Relaxed structures: Mg2LiGe

In Mg2LiGe, every Mg atom was replaced by Ca, Cd or In. Each began in the structure of Mg2LiGe, and the atoms and the lattice relaxed within its symmetry.

Mg2LiGe (F-43m), unstable to distortion according to a learned potential, relaxed in PBEsol (VASP):
{"group": "F-43m", "cell": {"a": 6.668}, "sites": [["Ge", "4b", 0, 0, 0.5], ["Li", "4d", 0.25, 0.25, 0.75], ["Mg", "4a", 0, 0, 0], ["Mg", "4c", 0.25, 0.25, 0.25]]}

Mg2LiGe (F-43m), unstable to distortion according to a learned potential, relaxed in MS2 (GPAW):
{"group": "F-43m", "cell": {"a": 6.687}, "sites": [["Ge", "4b", 0, 0, 0.5], ["Li", "4d", 0.25, 0.25, 0.75], ["Mg", "4a", 0, 0, 0], ["Mg", "4c", 0.25, 0.25, 0.25]]}

Ca2LiGe (F-43m), unstable to distortion according to a learned potential, relaxed in PBE (Quantum ESPRESSO):
{"group": "F-43m", "cell": {"a": 7.309}, "sites": [["Ca", "4a", 0, 0, 0], ["Ca", "4c", 0.25, 0.25, 0.25], ["Ge", "4b", 0, 0, 0.5], ["Li", "4d", 0.25, 0.25, 0.75]]}

Ca2LiGe (F-43m), unstable to distortion according to a learned potential, relaxed in PBEsol (VASP):
{"group": "F-43m", "cell": {"a": 7.186}, "sites": [["Ca", "4a", 0, 0, 0], ["Ca", "4c", 0.25, 0.25, 0.25], ["Ge", "4b", 0, 0, 0.5], ["Li", "4d", 0.25, 0.25, 0.75]]}

Ca2LiGe (F-43m), unstable to distortion according to a learned potential, relaxed in MS2 (GPAW):
{"group": "F-43m", "cell": {"a": 7.296}, "sites": [["Ca", "4a", 0, 0, 0], ["Ca", "4c", 0.25, 0.25, 0.25], ["Ge", "4b", 0, 0, 0.5], ["Li", "4d", 0.25, 0.25, 0.75]]}

Cd2LiGe (F-43m), unstable to distortion according to a learned potential, relaxed in PBE (Quantum ESPRESSO):
{"group": "F-43m", "cell": {"a": 6.843}, "sites": [["Cd", "4a", 0, 0, 0], ["Cd", "4c", 0.25, 0.25, 0.25], ["Ge", "4b", 0, 0, 0.5], ["Li", "4d", 0.25, 0.25, 0.75]]}

Cd2LiGe (F-43m), unstable to distortion according to a learned potential, relaxed in PBEsol (VASP):
{"group": "F-43m", "cell": {"a": 6.728}, "sites": [["Cd", "4a", 0, 0, 0], ["Cd", "4c", 0.25, 0.25, 0.25], ["Ge", "4b", 0, 0, 0.5], ["Li", "4d", 0.25, 0.25, 0.75]]}

Cd2LiGe (F-43m), unstable to distortion according to a learned potential, relaxed in MS2 (GPAW):
{"group": "F-43m", "cell": {"a": 6.708}, "sites": [["Cd", "4a", 0, 0, 0], ["Cd", "4c", 0.25, 0.25, 0.25], ["Ge", "4b", 0, 0, 0.5], ["Li", "4d", 0.25, 0.25, 0.75]]}

In2LiGe (F-43m), unstable to distortion according to a learned potential, relaxed in PBE (Quantum ESPRESSO):
{"group": "F-43m", "cell": {"a": 7.135}, "sites": [["Ge", "4b", 0, 0, 0.5], ["In", "4a", 0, 0, 0], ["In", "4c", 0.25, 0.25, 0.25], ["Li", "4d", 0.25, 0.25, 0.75]]}

In2LiGe (F-43m), unstable to distortion according to a learned potential, relaxed in PBEsol (VASP):
{"group": "F-43m", "cell": {"a": 7.002}, "sites": [["Ge", "4b", 0, 0, 0.5], ["In", "4a", 0, 0, 0], ["In", "4c", 0.25, 0.25, 0.25], ["Li", "4d", 0.25, 0.25, 0.75]]}

In2LiGe (F-43m), unstable to distortion according to a learned potential, relaxed in MS2 (GPAW):
{"group": "F-43m", "cell": {"a": 6.974}, "sites": [["Ge", "4b", 0, 0, 0.5], ["In", "4a", 0, 0, 0], ["In", "4c", 0.25, 0.25, 0.25], ["Li", "4d", 0.25, 0.25, 0.75]]}

Cd2LiGe (F-43m), held on the lattice of Mg2LiGe, relaxed in r2SCAN (VASP):
{"group": "F-43m", "cell": {"a": 6.665}, "sites": [["Cd", "4a", 0, 0, 0], ["Cd", "4c", 0.25, 0.25, 0.25], ["Ge", "4b", 0, 0, 0.5], ["Li", "4d", 0.25, 0.25, 0.75]]}

Cd2LiGe (F-43m), held on the lattice of Mg2LiGe, relaxed in PBE (Quantum ESPRESSO):
{"group": "F-43m", "cell": {"a": 6.734}, "sites": [["Cd", "4a", 0, 0, 0], ["Cd", "4c", 0.25, 0.25, 0.25], ["Ge", "4b", 0, 0, 0.5], ["Li", "4d", 0.25, 0.25, 0.75]]}

Cd2LiGe (F-43m), held on the lattice of Mg2LiGe, relaxed in PBEsol (VASP):
{"group": "F-43m", "cell": {"a": 6.668}, "sites": [["Cd", "4a", 0, 0, 0], ["Cd", "4c", 0.25, 0.25, 0.25], ["Ge", "4b", 0, 0, 0.5], ["Li", "4d", 0.25, 0.25, 0.75]]}

Cd2LiGe (F-43m), held on the lattice of Mg2LiGe, relaxed in MS2 (GPAW):
{"group": "F-43m", "cell": {"a": 6.687}, "sites": [["Cd", "4a", 0, 0, 0], ["Cd", "4c", 0.25, 0.25, 0.25], ["Ge", "4b", 0, 0, 0.5], ["Li", "4d", 0.25, 0.25, 0.75]]}
